Relaxed structures: AgF2

Sheets with different numbers of (001) layers were taken from layered AgF2, stacked as in the bulk. Each sheet stands free in vacuum, and its atoms and in-plane lattice relaxed.

AgF2 (Pbca), relaxed in vdW-DF (SIESTA):
{"group": "Pbca", "cell": {"a": 5.397, "b": 5.794, "c": 6.023}, "sites": [["Ag", "4a", 0, 0, 0], ["F", "8c", 0.1812, 0.1901, 0.377]]}

A sheet of AgF2 (Pbca), 1 layer, relaxed in vdW-DF (SIESTA):
6
Lattice="3.9831 0 0 0 6.1142 0 0 0 14.393" pbc="T T F"
F 2.416 1.162 6.245
F 3.559 4.219 6.245
Ag 0 0 7.196
Ag 1.992 3.057 7.196
F 0.424 1.896 8.148
F 1.567 4.953 8.148

A sheet of AgF2 (Pbca), 2 layers, relaxed in vdW-DF (SIESTA):
12
Lattice="5.0482 0 0 0 5.9102 0 0 0 17.2494" pbc="T T F"
F 3.375 1.145 6.272
F 4.198 4.1 6.272
Ag 4.997 0.005 7.073
Ag 2.576 2.961 7.073
F 0.894 1.805 7.789
F 1.63 4.76 7.789
F 3.418 1.805 9.46
F 4.154 4.76 9.46
Ag 2.473 0.005 10.177
Ag 0.052 2.961 10.177
F 0.851 1.145 10.978
F 1.674 4.1 10.978
